Relaxed structures: RuCo2Ag

In RuCo2Ag, every Co atom was replaced by Cu, Rh or Ir. Each began in the structure of RuCo2Ag, and the atoms and the lattice relaxed within its symmetry.

RuCu2Ag (P3m1), relaxed in r2SCAN:
{"group": "P3m1", "cell": {"a": 2.664, "c": 8.845}, "sites": [["Ag", "1c", "2/3", "1/3", 0.1152], ["Cu", "1a", 0, 0, 0.8584], ["Cu", "1c", "2/3", "1/3", 0.6326], ["Ru", "1a", 0, 0, 0.3938]]}

RuRh2Ag (P3m1), relaxed in r2SCAN:
{"group": "P3m1", "cell": {"a": 2.724, "c": 9.05}, "sites": [["Ag", "1c", "2/3", "1/3", 0.1255], ["Rh", "1a", 0, 0, 0.8615], ["Rh", "1c", "2/3", "1/3", 0.6197], ["Ru", "1a", 0, 0, 0.3933]]}

RuIr2Ag (P3m1), relaxed in PBEsol:
{"group": "P3m1", "cell": {"a": 2.725, "c": 9.034}, "sites": [["Ag", "1c", "2/3", "1/3", 0.1275], ["Ir", "1a", 0, 0, 0.8622], ["Ir", "1c", "2/3", "1/3", 0.6197], ["Ru", "1a", 0, 0, 0.3906]]}

RuIr2Ag (P3m1), relaxed in HSE06:
{"group": "P3m1", "cell": {"a": 2.726, "c": 9.086}, "sites": [["Ag", "1c", "2/3", "1/3", 0.1278], ["Ir", "1a", 0, 0, 0.8604], ["Ir", "1c", "2/3", "1/3", 0.6173], ["Ru", "1a", 0, 0, 0.3945]]}

RuRh2Ag (P3m1), held on the lattice of RuCo2Ag, relaxed in r2SCAN:
{"group": "P3m1", "cell": {"a": 2.65, "c": 8.702}, "sites": [["Ag", "1c", "2/3", "1/3", 0.1254], ["Rh", "1a", 0, 0, 0.8651], ["Rh", "1c", "2/3", "1/3", 0.6209], ["Ru", "1a", 0, 0, 0.3886]]}

RuRh2Ag (P3m1), held on the lattice of RuCo2Ag, relaxed in PBEsol:
{"group": "P3m1", "cell": {"a": 2.633, "c": 8.543}, "sites": [["Ag", "1c", "2/3", "1/3", 0.1254], ["Rh", "1a", 0, 0, 0.866], ["Rh", "1c", "2/3", "1/3", 0.6215], ["Ru", "1a", 0, 0, 0.387]]}
